Relaxed structures: In2Al5As7

One point defect at a time was put into In2Al5As7: Al vacancy (site 5 of 5); In-on-As antisite (site 7 of 7); As-on-In antisite (site 2 of 2). The perfect cell has 42 atoms. Its lattice was held, and the atoms relaxed.

In2Al5As7 (Cm), relaxed in r2SCAN+D4:
{"group": "Cm", "cell": {"a": 13.539, "b": 4.083, "c": 12.252, "beta": 95.78}, "sites": [["Al", "2a", 0.0011, 0, 0.995], ["Al", "2a", 0.069, 0.5, 0.2817], ["Al", "2a", 0.2143, 0.5, 0.8573], ["Al", "2a", 0.3595, 0.5, 0.4328], ["Al", "2a", 0.4272, 0, 0.7193], ["As", "2a", 0.0293, 0, 0.3807], ["As", "2a", 0.1027, 0.5, 0.6883], ["As", "2a", 0.1756, 0, 0.9566], ["As", "2a", 0.2468, 0.5, 0.2643], ["As", "2a", 0.3316, 0, 0.5381], ["As", "2a", 0.3902, 0.5, 0.8221], ["As", "2a", 0.4735, 0, 0.1006], ["In", "2a", 0.142, 0, 0.5685], ["In", "2a", 0.2872, 0, 0.1446]]}

A neutral Al vacancy (site 5 of 5) in In2Al5As7 (Cm), 42-atom cell, relaxed in r2SCAN:
41
Lattice="-6.7895 -6.1442 0.0036 6.7895 -6.1442 -0.0036 -1.2409 0 12.2341" pbc="T T T"
As -0.482 -10.234 1.233
As -0.475 -6.144 1.218
As -0.482 -2.054 1.233
In 3.69 -8.169 1.651
In 3.69 -4.12 1.651
In -3.058 -6.144 1.767
As -3.758 -8.215 3.202
As 3.027 -6.144 3.189
As -3.758 -4.074 3.202
Al 0.586 -6.144 3.45
Al 0.594 -10.221 3.457
Al 0.594 -2.068 3.457
As -6.86 -6.144 4.646
As -0.058 -8.177 4.712
As -0.058 -4.111 4.712
Al -2.448 -8.213 5.289
Al 4.337 -6.144 5.275
Al -2.448 -4.076 5.289
As 3.812 -8.177 6.589
As -2.916 -6.144 6.578
As 3.812 -4.112 6.589
In -5.539 -6.144 6.929
In 1.201 -8.084 7.069
In 1.201 -4.204 7.069
As 0.529 -10.254 8.403
As 0.529 -2.034 8.403
Al -1.915 -10.285 8.828
Al -1.817 -6.144 8.817
As 0.658 -6.144 8.825
Al -1.915 -2.004 8.828
As -2.522 -8.192 10.036
As -2.522 -4.096 10.036
As 4.226 -6.144 10.097
Al -4.956 -8.2 10.472
Al -4.956 -4.089 10.472
As 1.19 -8.145 11.568
As 1.19 -4.144 11.568
As -5.585 -6.144 11.712
Al -1.206 -8.191 12.139
Al -1.206 -4.097 12.139
Al -8.02 -6.144 12.16

A neutral Al vacancy (site 5 of 5) in In2Al5As7 (Cm), 42-atom cell, relaxed in PBEsol:
41
Lattice="-6.7807 -6.1406 -0.0009 6.7807 -6.1406 0.0009 -1.2312 0 12.2039" pbc="T T T"
As -0.479 -10.225 1.224
As -0.478 -6.141 1.21
As -0.479 -2.056 1.224
In 3.682 -8.154 1.608
In 3.682 -4.127 1.608
In -3.057 -6.141 1.759
As -3.745 -8.225 3.168
As 3.032 -6.141 3.162
As -3.745 -4.056 3.168
Al 0.589 -6.141 3.44
Al 0.599 -10.209 3.452
Al 0.599 -2.072 3.452
As -6.839 -6.141 4.633
As -0.047 -8.167 4.722
As -0.047 -4.115 4.722
Al -2.446 -8.213 5.269
Al 4.333 -6.141 5.26
Al -2.446 -4.068 5.269
As 3.801 -8.167 6.582
As -2.89 -6.141 6.566
As 3.801 -4.114 6.582
In -5.509 -6.141 6.906
In 1.199 -8.061 7.084
In 1.199 -4.22 7.084
As 0.527 -10.253 8.389
As 0.527 -2.028 8.389
Al -1.919 -10.298 8.821
Al -1.777 -6.141 8.81
Al -1.919 -1.983 8.821
As 0.727 -6.141 8.946
As -2.514 -8.189 10.007
As -2.514 -4.092 10.007
As 4.127 -6.141 10.096
Al -4.95 -8.207 10.457
Al -4.95 -4.074 10.457
As 1.209 -8.058 11.469
As 1.209 -4.223 11.469
As -5.577 -6.141 11.679
Al -1.182 -8.185 12.099
Al 5.544 -6.141 12.11
Al -1.182 -4.096 12.099

A neutral Al vacancy (site 5 of 5) in In2Al5As7 (Cm), 42-atom cell, relaxed in r2SCAN+D4:
41
Lattice="-6.7693 -6.1243 0.0012 6.7693 -6.1243 -0.0012 -1.2329 0 12.1898" pbc="T T T"
As -0.477 -10.198 1.227
As -0.472 -6.124 1.213
As -0.477 -2.05 1.227
In 3.68 -8.14 1.635
In 3.68 -4.109 1.635
In -3.048 -6.124 1.759
As -3.744 -8.193 3.185
As 3.021 -6.124 3.175
As -3.744 -4.056 3.185
Al 0.595 -10.186 3.445
Al 0.587 -6.124 3.437
Al 0.595 -2.063 3.445
As -6.837 -6.124 4.625
As -0.055 -8.149 4.699
As -0.055 -4.099 4.699
Al -2.44 -8.188 5.268
Al 4.325 -6.124 5.257
Al -2.44 -4.061 5.268
As 3.801 -8.149 6.569
As -2.9 -6.124 6.555
As 3.801 -4.1 6.569
In -5.515 -6.124 6.9
In 1.198 -8.054 7.05
In 1.198 -4.194 7.05
As 0.526 -10.223 8.376
As 0.526 -2.026 8.376
Al -1.911 -10.256 8.8
Al -1.804 -6.124 8.788
As 0.67 -6.124 8.826
Al -1.911 -1.993 8.8
As -2.512 -8.166 9.999
As -2.512 -4.083 9.999
As 4.194 -6.124 10.071
Al -4.94 -8.176 10.435
Al -4.94 -4.072 10.435
As 1.195 -8.096 11.508
As 1.195 -4.152 11.508
As -5.566 -6.124 11.667
Al -1.193 -8.163 12.092
Al -1.193 -4.086 12.092
Al -1.225 0 12.111

A neutral In-on-As antisite (site 7 of 7) in In2Al5As7 (Cm), 42-atom cell, spin-polarized, relaxed in r2SCAN:
42
Lattice="-6.7895 -6.1442 0.0036 6.7895 -6.1442 -0.0036 -1.2409 0 12.2341" pbc="T T T"
As -0.525 -10.238 1.247
As -0.525 -2.051 1.247
As -0.381 -6.144 1.264
In 3.7 -8.226 1.822
In -2.958 -6.144 1.764
In 3.7 -4.063 1.822
As -3.763 -8.155 3.27
As 3.057 -6.144 3.262
As -3.763 -4.134 3.27
Al 0.594 -10.26 3.445
Al 0.594 -2.029 3.445
Al 0.634 -6.144 3.471
As -0.073 -8.2 4.64
As -0.073 -4.089 4.64
As -6.862 -6.144 4.678
Al -2.437 -8.206 5.304
Al 4.36 -6.144 5.318
Al -2.437 -4.083 5.304
As 3.841 -8.191 6.597
As -2.937 -6.144 6.573
As 3.841 -4.097 6.597
In 1.222 -8.186 6.926
In -5.531 -6.144 6.943
In 1.222 -4.103 6.926
As 0.553 -10.243 8.396
As 0.504 -6.144 8.39
As 0.553 -2.046 8.396
Al -1.867 -10.254 8.8
Al -1.898 -6.144 8.783
Al -1.867 -2.035 8.8
As 4.161 -6.144 9.989
As -2.461 -8.202 10.055
As -2.461 -4.086 10.055
Al -4.876 -8.372 10.401
Al -4.876 -3.916 10.401
Al 1.768 -6.144 10.464
As 1.192 -8.163 11.739
In -5.681 -6.144 11.724
As 1.192 -4.125 11.739
Al 5.337 -6.144 12.124
Al -1.221 -8.2 12.202
Al -1.221 -4.088 12.202

A neutral In-on-As antisite (site 7 of 7) in In2Al5As7 (Cm), 42-atom cell, spin-polarized, relaxed in PBEsol (doubtful):
42
Lattice="-6.7807 -6.1406 -0.0009 6.7807 -6.1406 0.0009 -1.2312 0 12.2039" pbc="T T T"
As -0.39 -6.141 1.245
As -0.546 -10.225 1.254
As -0.546 -2.056 1.254
In -2.964 -6.141 1.706
In 3.686 -8.224 1.835
In 3.686 -4.057 1.835
As -3.765 -8.129 3.24
As -3.765 -4.152 3.24
As 3.046 -6.141 3.257
Al 0.585 -10.259 3.437
Al 0.585 -2.022 3.437
Al 0.622 -6.141 3.46
As -0.066 -8.197 4.63
As -0.066 -4.084 4.63
As -6.858 -6.141 4.672
Al -2.431 -8.199 5.28
Al 4.348 -6.141 5.314
Al -2.431 -4.082 5.28
As -2.93 -6.141 6.545
As 3.839 -8.19 6.586
As 3.839 -4.091 6.586
In 1.228 -8.187 6.913
In -5.514 -6.141 6.921
In 1.228 -4.094 6.913
As 0.585 -10.246 8.4
As 0.51 -6.141 8.361
As 0.585 -2.036 8.4
Al -1.839 -10.26 8.78
Al -1.891 -6.141 8.754
Al -1.839 -2.021 8.78
As -2.424 -8.206 10.015
As 4.157 -6.141 9.974
As -2.424 -4.075 10.015
Al -4.825 -8.34 10.406
Al 1.767 -6.141 10.436
Al -4.825 -3.941 10.406
In -5.722 -6.141 11.639
As 1.204 -8.169 11.725
As 1.204 -4.112 11.725
Al 5.324 -6.141 12.121
Al -1.212 -8.205 12.167
Al -1.212 -4.076 12.167

A neutral In-on-As antisite (site 7 of 7) in In2Al5As7 (Cm), 42-atom cell, spin-polarized, relaxed in r2SCAN+D4:
42
Lattice="-6.7693 -6.1243 0.0012 6.7693 -6.1243 -0.0012 -1.2329 0 12.1898" pbc="T T T"
As -0.523 -10.205 1.242
As -0.523 -2.044 1.242
As -0.377 -6.124 1.259
In 3.689 -8.199 1.817
In -2.946 -6.124 1.754
In 3.689 -4.049 1.817
As -3.751 -8.127 3.257
As 3.049 -6.124 3.253
As -3.751 -4.122 3.257
Al 0.593 -10.227 3.432
Al 0.593 -2.022 3.432
Al 0.634 -6.124 3.46
As -0.071 -8.174 4.622
As -0.071 -4.075 4.622
As -6.842 -6.124 4.657
Al -2.428 -8.179 5.285
Al 4.349 -6.124 5.302
Al -2.428 -4.07 5.285
As -2.925 -6.124 6.55
As 3.832 -8.166 6.576
As 3.832 -4.083 6.576
In 1.221 -8.16 6.901
In -5.511 -6.124 6.913
In 1.221 -4.089 6.901
As 0.554 -10.21 8.366
As 0.506 -6.124 8.36
As 0.554 -2.038 8.366
Al -1.858 -10.22 8.769
Al -1.89 -6.124 8.752
Al -1.858 -2.029 8.769
As -2.449 -8.175 10.02
As 4.15 -6.124 9.954
As -2.449 -4.074 10.02
Al -4.857 -8.343 10.363
Al 1.765 -6.124 10.428
Al -4.857 -3.906 10.363
As 1.193 -8.138 11.698
In -5.662 -6.124 11.678
As 1.193 -4.111 11.698
Al 5.325 -6.124 12.081
Al -1.213 -8.175 12.158
Al -1.213 -4.074 12.158

A neutral As-on-In antisite (site 2 of 2) in In2Al5As7 (Cm), 42-atom cell, relaxed in r2SCAN:
42
Lattice="-6.7895 -6.1442 0.0036 6.7895 -6.1442 -0.0036 -1.2409 0 12.2341" pbc="T T T"
As -0.487 -10.237 1.228
As -0.489 -6.144 1.221
As -0.487 -2.052 1.228
In 3.716 -8.198 1.768
In -3.066 -6.144 1.791
In 3.716 -4.091 1.768
As -3.775 -8.192 3.247
As 2.999 -6.144 3.217
As -3.775 -4.096 3.247
Al 0.573 -10.25 3.448
Al 0.571 -6.144 3.441
Al 0.573 -2.038 3.448
As -6.924 -6.144 4.63
As -0.084 -8.197 4.654
As -0.084 -4.092 4.654
Al -2.449 -8.187 5.307
Al 4.316 -6.144 5.275
Al -2.449 -4.101 5.307
As 3.831 -8.192 6.578
As -2.911 -6.144 6.612
As 3.831 -4.097 6.578
In 1.22 -8.217 6.945
In 1.22 -4.071 6.945
As -5.57 -6.144 6.975
As 0.548 -10.294 8.422
As 0.568 -6.144 8.415
As 0.548 -1.995 8.422
Al -1.89 -10.26 8.794
Al -1.85 -6.144 8.805
Al -1.89 -2.028 8.794
As -2.492 -8.196 10.048
As -2.492 -4.092 10.048
As 4.284 -6.144 10.067
Al -4.922 -8.173 10.498
Al 1.855 -6.144 10.491
Al -4.922 -4.115 10.498
As 1.204 -8.202 11.689
As -5.584 -6.144 11.725
As 1.204 -4.087 11.689
Al -1.213 -8.197 12.169
Al -8.004 -6.144 12.188
Al -1.213 -4.092 12.169

A neutral As-on-In antisite (site 2 of 2) in In2Al5As7 (Cm), 42-atom cell, relaxed in PBEsol:
42
Lattice="-6.7807 -6.1406 -0.0009 6.7807 -6.1406 0.0009 -1.2312 0 12.2039" pbc="T T T"
As -0.49 -10.232 1.227
As -0.49 -6.141 1.218
As -0.49 -2.049 1.227
In 3.712 -8.192 1.764
In -3.059 -6.141 1.786
In 3.712 -4.089 1.764
As -3.764 -8.189 3.232
As 3.004 -6.141 3.207
As -3.764 -4.092 3.232
Al 0.576 -10.243 3.442
Al 0.574 -6.141 3.433
Al 0.576 -2.038 3.442
As -0.08 -8.19 4.646
As -6.898 -6.141 4.635
As -0.08 -4.091 4.646
Al -2.445 -8.182 5.294
Al 4.313 -6.141 5.27
Al -2.445 -4.099 5.294
As 3.825 -8.187 6.565
As -2.924 -6.141 6.596
As 3.825 -4.094 6.565
In 1.221 -8.213 6.929
As -5.556 -6.141 6.945
In 1.221 -4.068 6.929
As 0.556 -10.291 8.394
As 0.571 -6.141 8.388
As 0.556 -1.991 8.394
Al -1.879 -10.255 8.772
Al -1.845 -6.141 8.786
Al -1.879 -2.026 8.772
As -2.479 -8.194 10.021
As 4.287 -6.141 10.046
As -2.479 -4.087 10.021
Al -4.907 -8.166 10.468
Al 1.858 -6.141 10.466
Al -4.907 -4.115 10.468
As 1.212 -8.199 11.662
As -5.568 -6.141 11.698
As 1.212 -4.082 11.662
Al -1.204 -8.193 12.14
Al -1.204 -4.088 12.14
Al -7.987 -6.141 12.154

A neutral As-on-In antisite (site 2 of 2) in In2Al5As7 (Cm), 42-atom cell, relaxed in r2SCAN+D4:
42
Lattice="-6.7693 -6.1243 0.0012 6.7693 -6.1243 -0.0012 -1.2329 0 12.1898" pbc="T T T"
As -0.485 -10.204 1.223
As -0.487 -6.124 1.215
As -0.485 -2.045 1.223
In 3.706 -8.172 1.764
In -3.056 -6.124 1.783
In 3.706 -4.077 1.764
As -3.764 -8.165 3.237
As 2.989 -6.124 3.206
As -3.764 -4.083 3.237
Al 0.571 -10.217 3.436
Al 0.568 -6.124 3.428
Al 0.571 -2.031 3.436
As -0.084 -8.17 4.637
As -6.907 -6.124 4.609
As -0.084 -4.079 4.637
Al -2.441 -8.16 5.289
Al 4.3 -6.124 5.259
Al -2.441 -4.089 5.289
As 3.821 -8.165 6.557
As -2.897 -6.124 6.592
As 3.821 -4.084 6.557
In 1.218 -8.192 6.919
As -5.549 -6.124 6.941
In 1.218 -4.057 6.919
As 0.55 -10.264 8.39
As 0.571 -6.124 8.386
As 0.55 -1.984 8.39
Al -1.88 -10.228 8.762
Al -1.838 -6.124 8.776
Al -1.88 -2.021 8.762
As -2.479 -8.171 10.011
As 4.276 -6.124 10.034
As -2.479 -4.078 10.011
Al -4.902 -8.146 10.458
Al 1.855 -6.124 10.455
Al -4.902 -4.103 10.458
As 1.205 -8.176 11.647
As 1.205 -4.072 11.647
As -5.563 -6.124 11.681
Al -1.204 -8.171 12.124
Al -7.976 -6.124 12.141
Al -1.204 -4.078 12.124
